Relaxed structures: HfS2

In a sheet of HfS2, every S atom was replaced by O, Se or Te. Each began in the structure of HfS2, and the atoms and the in-plane lattice relaxed within its symmetry.

A sheet of HfO2, relaxed in r2SCAN (GPAW):
3
Lattice="3.233 0 0 -1.6165 2.7999 0 0 0 15.3735" pbc="T T F"
O 1.617 0.933 6.725
Hf 0 0 7.687
O 0 1.867 8.649

A sheet of HfSe2, held on the lattice of HfS2, relaxed in r2SCAN (GPAW):
3
Lattice="3.6496 0 0 -1.8248 3.1606 0 0 0 15.9081" pbc="T T F"
Se 1.825 1.054 6.349
Hf 0 0 7.954
Se 0 2.107 9.559
